Relaxed structures: Rb2TiF4Cl2

In Rb2TiF4Cl2, a fraction x of the Rb atoms was replaced by K. Every composition used one cell of 9 atoms with 2 of these sites, and the atoms and the lattice relaxed.

Rb2TiF4Cl2 (C2/m), relaxed in HSE06 (our DFT code):
{"group": "C2/m", "cell": {"a": 12.549, "b": 6.144, "c": 5.225, "beta": 92.9}, "sites": [["Cl", "4i", 0.1783, 0, 0.8456], ["F", "8j", 0.0401, 0.2158, 0.2303], ["Rb", "4i", 0.1392, 0.5, 0.6389], ["Ti", "2a", 0, 0, 0]]}

Rb2TiF4Cl2 (C2/m), relaxed in PBEsol (our DFT code):
{"group": "C2/m", "cell": {"a": 12.12, "b": 6.098, "c": 5.143, "beta": 92.93}, "sites": [["Cl", "4i", 0.182, 0, 0.8343], ["F", "8j", 0.0442, 0.2184, 0.2327], ["Rb", "4i", 0.1401, 0.5, 0.6506], ["Ti", "2a", 0, 0, 0]]}

Rb2TiF4Cl2 (C2/m), relaxed in optB86b-vdW (VASP) (doubtful: it relaxed to a cell whose proportions differ from the given one's by over 8%):
{"group": "C2/m", "cell": {"a": 11.687, "b": 6.199, "c": 5.09, "beta": 93.39}, "sites": [["Cl", "4i", 0.1831, 0, 0.8083], ["F", "8j", 0.0533, 0.2178, 0.231], ["Rb", "4i", 0.1408, 0.5, 0.6709], ["Ti", "2a", 0, 0, 0]]}

Rb2TiF4Cl2 (C2/m), relaxed in r2SCAN+D3(BJ)-ATM (our DFT code):
{"group": "C2/m", "cell": {"a": 11.894, "b": 6.166, "c": 5.078, "beta": 93.19}, "sites": [["Cl", "4i", 0.1827, 0, 0.8193], ["F", "8j", 0.0486, 0.2168, 0.2324], ["Rb", "4i", 0.139, 0.5, 0.6595], ["Ti", "2a", 0, 0, 0]]}

Rb2TiF4Cl2 (C2/m), relaxed in mBEEF (VASP):
{"group": "C2/m", "cell": {"a": 12.335, "b": 6.201, "c": 5.155, "beta": 92.88}, "sites": [["Cl", "4i", 0.1798, 0, 0.8353], ["F", "8j", 0.0432, 0.2154, 0.2322], ["Rb", "4i", 0.1399, 0.5, 0.642], ["Ti", "2a", 0, 0, 0]]}

Rb2TiF4Cl2 (C2/m), relaxed in PBE0 (our DFT code):
{"group": "C2/m", "cell": {"a": 12.532, "b": 6.142, "c": 5.223, "beta": 92.89}, "sites": [["Cl", "4i", 0.1784, 0, 0.8449], ["F", "8j", 0.0403, 0.2159, 0.2302], ["Rb", "4i", 0.1392, 0.5, 0.6396], ["Ti", "2a", 0, 0, 0]]}

Rb2TiF4Cl2 (C2/m), relaxed in LDA (CP2K):
{"group": "C2/m", "cell": {"a": 11.486, "b": 6.048, "c": 4.925, "beta": 93.4}, "sites": [["Cl", "4i", 0.1842, 0, 0.8103], ["F", "8j", 0.0523, 0.22, 0.2353], ["Rb", "4i", 0.1388, 0.5, 0.6695], ["Ti", "2a", 0, 0, 0]]}

KRbTiF4Cl2 (Cm), relaxed in PBEsol (our DFT code):
{"group": "Cm", "cell": {"a": 12.024, "b": 5.975, "c": 5.081, "beta": 93.22}, "sites": [["Cl", "2a", 0.1823, 0, 0.8272], ["Cl", "2a", 0.3157, 0.5, 0.1572], ["F", "4b", 0.0466, 0.2211, 0.2398], ["F", "4b", 0.458, 0.2748, 0.7676], ["K", "2a", 0.1342, 0.5, 0.6489], ["Rb", "2a", 0.3577, 0, 0.35], ["Ti", "2a", 0.0011, 0, 0.002]]}

KRbTiF4Cl2 (Cm), relaxed in r2SCAN (our DFT code):
{"group": "Cm", "cell": {"a": 11.986, "b": 6.038, "c": 5.048, "beta": 93.15}, "sites": [["Cl", "2a", 0.1819, 0, 0.8195], ["Cl", "2a", 0.3148, 0.5, 0.165], ["F", "4b", 0.048, 0.2191, 0.2408], ["F", "4b", 0.4564, 0.2758, 0.769], ["K", "2a", 0.1339, 0.5, 0.6481], ["Rb", "2a", 0.3596, 0, 0.3452], ["Ti", "2a", 0.0011, 0, 0.0024]]}

KRbTiF4Cl2 (Cm), relaxed in optB86b-vdW (VASP) (doubtful: it relaxed to a cell whose proportions differ from the given one's by over 8%):
{"group": "Cm", "cell": {"a": 11.638, "b": 6.063, "c": 5.025, "beta": 93.38}, "sites": [["Cl", "2a", 0.1831, 0, 0.8056], ["Cl", "2a", 0.3123, 0.5, 0.18], ["F", "4b", 0.0536, 0.2202, 0.2405], ["F", "4b", 0.4502, 0.2744, 0.7698], ["K", "2a", 0.1376, 0.5, 0.6613], ["Rb", "2a", 0.3585, 0, 0.3304], ["Ti", "2a", 0.0009, 0, 0.0024]]}

KRbTiF4Cl2 (Cm), relaxed in r2SCAN+D3(BJ)-ATM (our DFT code):
{"group": "Cm", "cell": {"a": 11.797, "b": 6.029, "c": 5.01, "beta": 93.24}, "sites": [["Cl", "2a", 0.1828, 0, 0.8134], ["Cl", "2a", 0.3131, 0.5, 0.1712], ["F", "4b", 0.0501, 0.2193, 0.2416], ["F", "4b", 0.454, 0.2752, 0.7692], ["K", "2a", 0.1349, 0.5, 0.652], ["Rb", "2a", 0.3599, 0, 0.3393], ["Ti", "2a", 0.001, 0, 0.0025]]}

KRbTiF4Cl2 (Cm), relaxed in mBEEF (VASP):
{"group": "Cm", "cell": {"a": 12.18, "b": 6.061, "c": 5.097, "beta": 93.0}, "sites": [["Cl", "2a", 0.1803, 0, 0.827], ["Cl", "2a", 0.3165, 0.5, 0.1581], ["F", "4b", 0.0457, 0.2182, 0.2398], ["F", "4b", 0.4586, 0.277, 0.7697], ["K", "2a", 0.1352, 0.5, 0.6375], ["Rb", "2a", 0.3584, 0, 0.3563], ["Ti", "2a", 0.0011, 0, 0.0021]]}

KRbTiF4Cl2 (Cm), relaxed in PBE0 (our DFT code):
{"group": "Cm", "cell": {"a": 12.454, "b": 6.006, "c": 5.161, "beta": 93.27}, "sites": [["Cl", "2a", 0.179, 0, 0.8379], ["Cl", "2a", 0.3207, 0.5, 0.1467], ["F", "4b", 0.0431, 0.2194, 0.2362], ["F", "4b", 0.4621, 0.2774, 0.7691], ["K", "2a", 0.1311, 0.5, 0.6393], ["Rb", "2a", 0.3574, 0, 0.3637], ["Ti", "2a", 0.0014, 0, 0.0017]]}

KRbTiF4Cl2 (Cm), relaxed in LDA (CP2K):
{"group": "Cm", "cell": {"a": 11.394, "b": 5.906, "c": 4.872, "beta": 93.47}, "sites": [["Cl", "2a", 0.1843, 0, 0.8064], ["Cl", "2a", 0.3099, 0.5, 0.174], ["F", "4b", 0.0532, 0.2214, 0.2469], ["F", "4b", 0.4513, 0.2707, 0.7675], ["K", "2a", 0.1355, 0.5, 0.6575], ["Rb", "2a", 0.3601, 0, 0.3304], ["Ti", "2a", 0.0011, 0, 0.0029]]}

K2TiF4Cl2 (C2/m), relaxed in PBEsol (our DFT code):
{"group": "C2/m", "cell": {"a": 11.824, "b": 5.862, "c": 5.0, "beta": 93.25}, "sites": [["Cl", "4i", 0.1857, 0, 0.829], ["F", "8j", 0.0456, 0.2275, 0.2391], ["K", "4i", 0.1375, 0.5, 0.6501], ["Ti", "2a", 0, 0, 0]]}

K2TiF4Cl2 (C2/m), relaxed in r2SCAN (our DFT code):
{"group": "C2/m", "cell": {"a": 11.809, "b": 5.905, "c": 4.968, "beta": 93.14}, "sites": [["Cl", "4i", 0.1859, 0, 0.8228], ["F", "8j", 0.0466, 0.2268, 0.2392], ["K", "4i", 0.1361, 0.5, 0.6519], ["Ti", "2a", 0, 0, 0]]}

K2TiF4Cl2 (C2/m), relaxed in mBEEF (VASP):
{"group": "C2/m", "cell": {"a": 11.957, "b": 5.931, "c": 5.023, "beta": 93.0}, "sites": [["Cl", "4i", 0.1846, 0, 0.8283], ["F", "8j", 0.0449, 0.2254, 0.2377], ["K", "4i", 0.1376, 0.5, 0.6419], ["Ti", "2a", 0, 0, 0]]}

K2TiF4Cl2 (C2/m), relaxed in PBE0 (our DFT code):
{"group": "C2/m", "cell": {"a": 12.178, "b": 5.902, "c": 5.075, "beta": 93.05}, "sites": [["Cl", "4i", 0.1822, 0, 0.836], ["F", "8j", 0.0424, 0.225, 0.236], ["K", "4i", 0.1362, 0.5, 0.6391], ["Ti", "2a", 0, 0, 0]]}

K2TiF4Cl2 (C2/m), relaxed in LDA (CP2K):
{"group": "C2/m", "cell": {"a": 11.233, "b": 5.765, "c": 4.802, "beta": 93.55}, "sites": [["Cl", "4i", 0.1898, 0, 0.8138], ["F", "8j", 0.0515, 0.2308, 0.2433], ["K", "4i", 0.1368, 0.5, 0.6636], ["Ti", "2a", 0, 0, 0]]}
